AgGaGeO4 (I-4)

This crystal was derived from AgAlGeO4 (I-4) by replacing Al by Ga.

We optimised the atoms and lattice with plane-wave r2SCAN in our DFT code, keeping the symmetry. We then ran the hybrid HSE06 (our DFT code) and RPA@r2SCAN (VASP) on the result. For comparison we relaxed it with PBEsol (our DFT code).

Computing times, on virtual CPUs of a shared AMD EPYC server
Method | k-points | One run
r2SCAN (our DFT code) | 7×7×7 | 62 s on 1 CPU
PBEsol (our DFT code) | 7×7×7 | 32 s on 1 CPU
r2SCAN+D3(BJ) (our DFT code) | 7×7×7 | 2.2 min on 1 CPU
TASK (VASP) | 7×7×7 | not given
HSE06 (our DFT code) | 4×4×4 | 47 s on 1 CPU
DD-RSH-CAM (our DFT code) | 4×4×4 | 67 s on 1 CPU
RPA@r2SCAN (VASP) | n/a | not given
One run is the wall time to compute the 7-atom cell from scratch, at fixed geometry with those k-points, plus any analysis of its bands, orbitals and charges, which differs between methods. One run of DD-RSH-CAM (our DFT code) leaves out the run for its permittivity. The RPA's time for a cell covers about twenty starts of its program, on the primitive cell and several k-meshes, which count as one run.

The RPA's numerical error is about 5 meV per atom in a crystal with a clear gap and 15 in one without, or at times three times that, so it doesn't resolve smaller differences.

Band gap (eV): r2SCAN gives 1.62, HSE06 gives 2.92, PBEsol gives 0.94
Formation energy (eV/atom): r2SCAN gives −1.525, PBEsol gives −1.385, RPA@r2SCAN gives −1.579
Volume per atom (Å³): r2SCAN gives 14.74, PBEsol gives 14.61
Mean static permittivity: r2SCAN gives 7.3, PBEsol gives 8.2
Bulk modulus (GPa): PBEsol gives 73
Harmonic-mean electron mass (m_e): r2SCAN gives 0.334, PBEsol gives 0.304

In r2SCAN the gap is indirect; the valence edge is mainly Ag d and O p; the conduction edge is mainly Ag s and O s. The hybrid DD-RSH-CAM in our DFT code disagrees on the band gap, giving 5.04 eV. The cohesive energies that follow leave out zero-point motion and spin-orbit coupling. Auxiliary-field quantum Monte Carlo (AFQMC, in our DFT code with VASP) gives a cohesive energy of 4.55 ± 0.09 eV/atom at the r2SCAN geometry, while PBEsol gives 4.79, r2SCAN gives 4.47, Hartree-Fock gives 2.70 and the RPA on Hartree-Fock's orbitals gives 4.10.

At 0 K, r2SCAN finds no imaginary vibration at the zone centre.

data_AgGaGeO4
_symmetry_space_group_name_H-M 'I-4'
_symmetry_Int_Tables_number 82
_cell_length_a 5.148
_cell_length_b 5.148
_cell_length_c 7.788
_cell_angle_alpha 90
_cell_angle_beta 90
_cell_angle_gamma 90
loop_
_atom_site_label
_atom_site_fract_x
_atom_site_fract_y
_atom_site_fract_z
O1 0.3476 0.2398 0.1263
Ga1 0 0 0.5
Ge1 0.5 0 0.25
Ag1 0 0 0

Ga has 4 O at 1.84 Å; Ag has 4 O at 2.39 Å; Ge has 4 O at 1.75 Å.